Computed properties of ScZrIr2 (P4/mmm)

This crystal was modelled from ScZrRu2 (P4/mmm) by replacing Ru by Ir.

Our DFT code relaxed the cell in r2SCAN, with our DFT code's soft PAW datasets, plane waves to 500 eV, Gaussian smearing of 0.1 eV. A copy was also relaxed with the hybrid HSE06 (our DFT code).

Computing times, on virtual CPUs of a shared AMD EPYC server
Method | k-points | One run
r2SCAN (our DFT code) | 11×11×6 | 18 s on 1 CPU
OFR2 (VASP) | 11×11×6 | not given
r2SCAN+rVV10 (VASP) | 11×11×6 | not given
HSE06 (our DFT code) | 9×9×5 | 42 s on 2 CPUs
HISS+SOC (our DFT code) | 9×9×5 | 98 s on 8 CPUs
One run is the wall time to compute the 4-atom cell from scratch, at fixed geometry with those k-points, plus any analysis of its bands, orbitals and charges, which differs between methods.

The plasma energy is the unscreened one, from the bands' slopes on the Fermi surface, which was sampled on a fine grid of its own, and not on the k-mesh. It is not the plasmon's energy, which is shifted by transitions between bands. Among metals that have been measured, Drude fits to optical data mostly come within 10% of such values for simple and noble metals. They are up to about 40% lower for transition metals and their compounds, and lower still for strongly correlated ones. The mean over directions is a root mean square, and can be far from the value in any one direction: here the values in the basal plane and along c differ by a factor of up to 1.8. Spin-orbit coupling can matter with Ir: in tests on metals with 5d elements, it lowered the plasma energy by 5% typically and 17% at most. The product ρλ of resistivity and mean free path follows from the Fermi surface alone, which was sampled on a fine grid of its own, and not on the k-mesh. It assumes one mean free path λ for all electrons, and gives neither ρ nor λ by itself. The smaller it is, the less resistivity a thin film's or wire's surfaces add. As a guide to real films it is rough: among metals that have been measured, fits to resistivity against thickness match it for some, and are larger for most, at times tenfold. The mean over directions is a harmonic one, and can be far from the value in any one direction: here the values in the basal plane and along c differ by a factor of up to 2.8. Spin-orbit coupling can matter with Ir: in tests on W and Pt, it raised ρλ by 10 to 25%. HSE06 tends to make a metal's bands too wide and its moments too large, so a GGA is often nearer to measurement.

data_ScZrIr2
_symmetry_space_group_name_H-M 'P4/mmm'
_symmetry_Int_Tables_number 123
_cell_length_a 3.142
_cell_length_b 3.142
_cell_length_c 6.975
_cell_angle_alpha 90
_cell_angle_beta 90
_cell_angle_gamma 90
loop_
_atom_site_label
_atom_site_fract_x
_atom_site_fract_y
_atom_site_fract_z
Sc1 0 0 0
Zr1 0 0 0.5
Ir1 0.5 0.5 0.248

Formation energy (eV/atom): r2SCAN gives −1.011, HSE06 gives −1.087
Volume per atom (Å³): r2SCAN gives 17.21, HSE06 gives 17.14
Drude plasma energy (mean over directions), in eV: r2SCAN gives 5.31
Resistivity times mean free path, ρλ (mean over directions), in 10⁻¹⁶ Ω m²: r2SCAN gives 11.81

It has no band gap in r2SCAN, and the states at the Fermi level are mainly Zr d and Ir d. It has none in HSE06 or HISS+SOC either.

At 0 K, PBEsol in our DFT code finds an imaginary vibration in a supercell of 128 atoms, which may only come from too few k-points, though PBEsol in the program VASP finds no imaginary vibration at the zone centre.